Relaxed structures: TiMoN

In TiMoN, every Mo atom was replaced by Al or Si. Each began in the structure of TiMoN, and the atoms and the lattice relaxed within its symmetry.

TiMoN (I-4m2), relaxed in RPBE (Quantum ESPRESSO):
{"group": "I-4m2", "cell": {"a": 4.26, "c": 8.096}, "sites": [["Mo", "4e", 0, 0, 0.2571], ["N", "2a", 0, 0, 0], ["N", "2c", 0, 0.5, 0.25], ["Ti", "4f", 0, 0.5, 0.508]]}

TiSiN (I-4m2), unstable to distortion according to a learned potential, relaxed in r2SCAN (our DFT code):
{"group": "I-4m2", "cell": {"a": 4.419, "c": 6.924}, "sites": [["N", "2a", 0, 0, 0], ["N", "2c", 0, 0.5, 0.25], ["Si", "4e", 0, 0, 0.2656], ["Ti", "4f", 0, 0.5, 0.5353]]}

TiSiN (I-4m2), unstable to distortion according to a learned potential, relaxed in PBEsol (our DFT code):
{"group": "I-4m2", "cell": {"a": 4.37, "c": 6.943}, "sites": [["N", "2a", 0, 0, 0], ["N", "2c", 0, 0.5, 0.25], ["Si", "4e", 0, 0, 0.2662], ["Ti", "4f", 0, 0.5, 0.5339]]}

TiSiN (I-4m2), unstable to distortion according to a learned potential, relaxed in RPBE (Quantum ESPRESSO):
{"group": "I-4m2", "cell": {"a": 4.466, "c": 6.982}, "sites": [["N", "2a", 0, 0, 0], ["N", "2c", 0, 0.5, 0.25], ["Si", "4e", 0, 0, 0.2664], ["Ti", "4f", 0, 0.5, 0.5347]]}
